Tetragonal GaAl2P2Sb from first principles

GaAl2P2Sb was derived from GaAl2P2As (I-4m2; itself made from AlP by substitution) by replacing As by Sb.

How was it computed?
PBEsol: plane-wave DFT (VASP), gave the structure
HSE06@PBE: hybrid DFT (GPAW), at the PBEsol geometry
PET-OMat-S+D3(BJ): machine-learned potential, relaxed for itself

Computing times, on virtual CPUs of a shared Intel Xeon server
Method | k-points | One run
PBEsol (VASP) | 6×6×6 | not given
rSCAN (GPAW) | 6×6×6 | 26 min on 2 CPUs
HSE06@PBE (GPAW) | 4×4×4 | 11 min on 2 CPUs
PET-OMat-S+D3(BJ) | n/a | under 1 s on 1 CPU
One run is the wall time to compute the 6-atom cell from scratch, at fixed geometry with those k-points, plus any analysis of its bands, orbitals and charges, which differs between methods.

The formation energy's elemental references include orthorhombic P. The hardness isn't simulated, but is estimated as 0.151 times the shear modulus, by Teter's empirical rule. In tests on known covalent crystals, that was typically within 20% of the measured hardness, and at times 50% off. It leaves out the hardening of real samples by alloying, dopants and other defects.

Where are the atoms?
The crystal is tetragonal (I-4m2). Its primitive cell in POSCAR format:
GaAl2P2Sb
1.0
0 -4.0206 0
-4.0206 0 0
2.0103 -2.0103 -8.5521
Al P Ga Sb
2 2 1 1
Direct
0.6533 0.3467 0.6933
0.3467 0.6533 0.3067
0.5768 0.9232 0.8463
0.9232 0.5768 0.1537
0 0 0
0.25 0.25 0.5

Al has 2 P at 2.40 and 2 Sb at 2.60 Å; Ga has 4 P at 2.40 Å.

What does the calculation predict?
Property | PBEsol | HSE06@PBE | PET-OMat-S+D3(BJ)
Band gap (eV) | 0.91 | 1.61 | n/a
Formation energy (eV/atom) | −0.297 | n/a | −0.290
Volume per atom (Å³) | 23.04 | n/a | 22.93
Bulk modulus (GPa) | 72 | n/a | 71
Vickers hardness estimate (GPa) | 5.9 | n/a | 5.5
Harmonic-mean electron mass (m_e) | 0.357 | n/a | n/a

In PBEsol the gap is indirect; the valence edge is mainly Sb p and P p.

What is known of its stability?
At 0 K, PBEsol finds no imaginary vibration at the zone centre.